Relaxed structures: TaVSe5

Hydrostatic pressure was applied to TaVSe5. The atoms and the lattice relaxed at each pressure.

TaVSe5 (I4mm), at 0.5 GPa, relaxed in PBEsol (VASP):
{"group": "I4mm", "cell": {"a": 6.568, "c": 11.616}, "sites": [["Se", "2a", 0, 0, 0.0047], ["Se", "8c", 0.2451, 0.2451, 0.2482], ["Ta", "2a", 0, 0, 0.8023], ["V", "2a", 0, 0, 0.2004]]}

TaVSe5 (I4mm), at 1 GPa, relaxed in PBEsol (VASP):
{"group": "I4mm", "cell": {"a": 6.562, "c": 11.509}, "sites": [["Se", "2a", 0, 0, 0.0048], ["Se", "8c", 0.2449, 0.2449, 0.2482], ["Ta", "2a", 0, 0, 0.801], ["V", "2a", 0, 0, 0.2013]]}
